Orthorhombic Pb5S2Se2Te from first principles

This crystal was modelled from Cd5S2Se2Te (I4mm; itself made from CdSe by substitution) by replacing Cd by Pb, then rearranging the S and Se atoms into a pattern of space group Amm2.

VASP relaxed the cell in PBEsol, with PBE PAW potentials (S, Se, Te, Pb_d), a 450 eV cutoff, Gaussian smearing of 0.02 eV. That geometry also served for the hybrid PBE0 (VASP).

Computing times, on virtual CPUs of a shared server
Method | k-points | One run
PBEsol (VASP) | 4×4×4 | 3.4 min on 8 CPUs
PBE0 (VASP) | 2×2×2 | 6.3 min on 8 CPUs
One run is the wall time to compute the 20-atom cell from scratch, at fixed geometry with those k-points, plus any analysis of its bands, orbitals and charges, which differs between methods.

Spin-orbit coupling is left out of the properties listed below, though the crystal holds Pb and Te. The formation energy's elemental references include the S8 molecule.

data_Pb5S2Se2Te
_symmetry_space_group_name_H-M 'Amm2'
_symmetry_Int_Tables_number 38
_cell_length_a 6.116
_cell_length_b 6.115
_cell_length_c 30.487
_cell_angle_alpha 90
_cell_angle_beta 90
_cell_angle_gamma 90
loop_
_atom_site_label
_atom_site_fract_x
_atom_site_fract_y
_atom_site_fract_z
S1 0 0 0.6981
Se1 0.5 0 0.1975
S2 0 0 0.5043
Se2 0.5 0 0.9986
Se3 0.5 0 0.6019
S3 0 0 0.1003
S4 0.5 0 0.7969
Se4 0 0 0.298
Pb1 0 0 0.0066
Pb2 0.5 0 0.504
Pb3 0 0 0.6028
Pb4 0.5 0 0.098
Pb5 0.5 0 0.7017
Pb6 0 0 0.1995
Pb7 0 0 0.7943
Pb8 0.5 0 0.2958
Pb9 0.5 0 0.8924
Pb10 0 0 0.411
Te1 0 0 0.899
Te2 0.5 0 0.3995

Property | PBEsol | PBE0
Band gap (eV) | 0.12 | 1.25
Formation energy (eV/atom) | −0.473 | n/a
Volume per atom (Å³) | 28.51 | n/a

The PBEsol gap is so narrow that the bands may be crossed or inverted. Local-orbital PBE in the program CP2K disagrees on the volume per atom, giving 30.54 Å³. mBJ in the program VASP has no result, as it failed a test of convergence.

At 0 K, the machine-learned potential PET-OMAD-S finds it unstable, with imaginary vibration at the zone centre (down to 40i cm⁻¹).